Relaxed structures: InGaP2

A uniaxial stress strained InGaP2 along [100]. Positive strain is tensile. Indices refer to the conventional cell of the ordered crystal (Cm). The atoms and the rest of the lattice relaxed, so that the only stress is the imposed one.

InGaP2 (Cm), relaxed in PBE (VASP):
{"group": "Cm", "cell": {"a": 15.027, "b": 4.039, "c": 9.68, "beta": 105.71}, "sites": [["Ga", "2a", 0.1122, 0, 0.2197], ["Ga", "2a", 0.221, 0.5, 0.9517], ["Ga", "2a", 0.3889, 0, 0.2722], ["In", "2a", 0.0566, 0, 0.6093], ["In", "2a", 0.2785, 0.5, 0.5507], ["In", "2a", 0.4433, 0, 0.8976], ["P", "2a", 0.0188, 0.5, 0.1668], ["P", "2a", 0.0745, 0.5, 0.7754], ["P", "2a", 0.1777, 0, 0.4707], ["P", "2a", 0.2361, 0, 0.0985], ["P", "2a", 0.3384, 0.5, 0.8254], ["P", "2a", 0.4021, 0.5, 0.4139]]}

InGaP2 (Cm), -0.75% uniaxial strain along [100], relaxed in PBE (VASP):
{"group": "Cm", "cell": {"a": 14.914, "b": 4.045, "c": 9.704, "beta": 105.7}, "sites": [["Ga", "2a", 0.1124, 0, 0.22], ["Ga", "2a", 0.2209, 0.5, 0.9519], ["Ga", "2a", 0.3889, 0, 0.2724], ["In", "2a", 0.0564, 0, 0.6096], ["In", "2a", 0.2785, 0.5, 0.5512], ["In", "2a", 0.4433, 0, 0.8982], ["P", "2a", 0.019, 0.5, 0.1667], ["P", "2a", 0.0744, 0.5, 0.7748], ["P", "2a", 0.1778, 0, 0.4706], ["P", "2a", 0.236, 0, 0.098], ["P", "2a", 0.3385, 0.5, 0.8253], ["P", "2a", 0.4019, 0.5, 0.4132]]}

InGaP2 (Cm), +0.75% uniaxial strain along [100], relaxed in PBE (VASP):
{"group": "Cm", "cell": {"a": 15.14, "b": 4.034, "c": 9.658, "beta": 105.73}, "sites": [["Ga", "2a", 0.1121, 0, 0.2194], ["Ga", "2a", 0.221, 0.5, 0.9516], ["Ga", "2a", 0.3889, 0, 0.2721], ["In", "2a", 0.0567, 0, 0.609], ["In", "2a", 0.2785, 0.5, 0.5502], ["In", "2a", 0.4432, 0, 0.897], ["P", "2a", 0.0187, 0.5, 0.1668], ["P", "2a", 0.0746, 0.5, 0.776], ["P", "2a", 0.1777, 0, 0.4708], ["P", "2a", 0.2361, 0, 0.0989], ["P", "2a", 0.3383, 0.5, 0.8256], ["P", "2a", 0.4023, 0.5, 0.4146]]}

InGaP2 (Cm), +1.5% uniaxial strain along [100], relaxed in PBE (VASP):
{"group": "Cm", "cell": {"a": 15.253, "b": 4.029, "c": 9.635, "beta": 105.75}, "sites": [["Ga", "2a", 0.1119, 0, 0.2191], ["Ga", "2a", 0.221, 0.5, 0.9514], ["Ga", "2a", 0.3889, 0, 0.2719], ["In", "2a", 0.0568, 0, 0.6087], ["In", "2a", 0.2785, 0.5, 0.5498], ["In", "2a", 0.4432, 0, 0.8965], ["P", "2a", 0.0185, 0.5, 0.167], ["P", "2a", 0.0747, 0.5, 0.7765], ["P", "2a", 0.1776, 0, 0.471], ["P", "2a", 0.2362, 0, 0.0993], ["P", "2a", 0.3383, 0.5, 0.8257], ["P", "2a", 0.4024, 0.5, 0.4152]]}

InGaP2 (Cm), +1.5% uniaxial strain along [100], other dimensions held, relaxed in PBE (VASP):
{"group": "Cm", "cell": {"a": 15.253, "b": 4.039, "c": 9.691, "beta": 105.93}, "sites": [["Ga", "2a", 0.112, 0, 0.2195], ["Ga", "2a", 0.2211, 0.5, 0.9514], ["Ga", "2a", 0.3889, 0, 0.272], ["In", "2a", 0.0569, 0, 0.6088], ["In", "2a", 0.2786, 0.5, 0.5499], ["In", "2a", 0.4433, 0, 0.8967], ["P", "2a", 0.0184, 0.5, 0.1667], ["P", "2a", 0.0746, 0.5, 0.7762], ["P", "2a", 0.1776, 0, 0.471], ["P", "2a", 0.2361, 0, 0.0991], ["P", "2a", 0.3382, 0.5, 0.8256], ["P", "2a", 0.4023, 0.5, 0.415]]}
